Relaxed structures: AlP

In AlP, one Al atom in 27 was replaced by V or Mo. All runs used one cell of 54 atoms, in which the atoms and the lattice relaxed.

V substituting for Al in AlP (F-43m), 1 in 27, spin-polarized, relaxed in r2SCAN:
{"group": "F-43m", "cell": {"a": 16.447}, "sites": [["Al", "16e", 0.1666, 0.1666, 0.3334], ["Al", "16e", 0.1666, 0.1666, 0.6666], ["Al", "24f", 0, 0, 0.3333], ["Al", "48h", 0.0002, 0.1669, 0.8331], ["P", "4d", 0.25, 0.25, 0.75], ["P", "16e", 0.0833, 0.0833, 0.4167], ["P", "16e", 0.0838, 0.0838, 0.0838], ["P", "24g", 0.0834, 0.25, 0.25], ["P", "48h", 0.0834, 0.0834, 0.7499], ["V", "4a", 0, 0, 0]]}

V substituting for Al in AlP (F-43m), 1 in 27, spin-polarized, relaxed in PBEsol:
{"group": "F-43m", "cell": {"a": 16.414}, "sites": [["Al", "16e", 0.1666, 0.1666, 0.3334], ["Al", "16e", 0.1666, 0.1666, 0.6666], ["Al", "24f", 0, 0, 0.3333], ["Al", "48h", 0.0002, 0.1667, 0.8333], ["P", "4d", 0.25, 0.25, 0.75], ["P", "16e", 0.0828, 0.0828, 0.0828], ["P", "16e", 0.0833, 0.0833, 0.4167], ["P", "24g", 0.0833, 0.25, 0.25], ["P", "48h", 0.0833, 0.0833, 0.7499], ["V", "4a", 0, 0, 0]]}

V substituting for Al in AlP (F-43m), 1 in 27, spin-polarized, relaxed in r2SCAN+D3(BJ):
{"group": "F-43m", "cell": {"a": 16.379}, "sites": [["Al", "16e", 0.1666, 0.1666, 0.3334], ["Al", "16e", 0.1666, 0.1666, 0.6666], ["Al", "24f", 0, 0, 0.3333], ["Al", "48h", 0.0002, 0.1668, 0.8331], ["P", "4d", 0.25, 0.25, 0.75], ["P", "16e", 0.0833, 0.0833, 0.4167], ["P", "16e", 0.0838, 0.0838, 0.0838], ["P", "24g", 0.0834, 0.25, 0.25], ["P", "48h", 0.0834, 0.0834, 0.7499], ["V", "4a", 0, 0, 0]]}

Mo substituting for Al in AlP (F-43m), 1 in 27, spin-polarized, relaxed in r2SCAN:
{"group": "F-43m", "cell": {"a": 16.449}, "sites": [["Al", "16e", 0.1666, 0.1666, 0.3334], ["Al", "16e", 0.1667, 0.1667, 0.6667], ["Al", "24f", 0, 0, 0.3334], ["Al", "48h", 0.0006, 0.1671, 0.8329], ["Mo", "4a", 0, 0, 0], ["P", "4d", 0.25, 0.25, 0.75], ["P", "16e", 0.0833, 0.0833, 0.4167], ["P", "16e", 0.0845, 0.0845, 0.0845], ["P", "24g", 0.0835, 0.25, 0.25], ["P", "48h", 0.0833, 0.0833, 0.7499]]}

Mo substituting for Al in AlP (F-43m), 1 in 27, spin-polarized, relaxed in PBEsol (doubtful):
{"group": "F-43m", "cell": {"a": 16.415}, "sites": [["Al", "16e", 0.1665, 0.1665, 0.3335], ["Al", "16e", 0.1667, 0.1667, 0.6667], ["Al", "24f", 0, 0, 0.3334], ["Al", "48h", 0.0007, 0.167, 0.833], ["Mo", "4a", 0, 0, 0], ["P", "4d", 0.25, 0.25, 0.75], ["P", "16e", 0.0828, 0.0828, 0.0828], ["P", "16e", 0.0833, 0.0833, 0.4167], ["P", "24g", 0.0836, 0.25, 0.25], ["P", "48h", "1/12", "1/12", 0.7498]]}

Mo substituting for Al in AlP (F-43m), 1 in 27, spin-polarized, relaxed in r2SCAN+D3(BJ):
{"group": "F-43m", "cell": {"a": 16.38}, "sites": [["Al", "16e", 0.1666, 0.1666, 0.3334], ["Al", "16e", 0.1667, 0.1667, 0.6667], ["Al", "24f", 0, 0, 0.3334], ["Al", "48h", 0.0006, 0.1671, 0.8329], ["Mo", "4a", 0, 0, 0], ["P", "4d", 0.25, 0.25, 0.75], ["P", "16e", "1/12", "1/12", "5/12"], ["P", "16e", 0.0845, 0.0845, 0.0845], ["P", "24g", 0.0835, 0.25, 0.25], ["P", "48h", 0.0833, 0.0833, 0.7499]]}
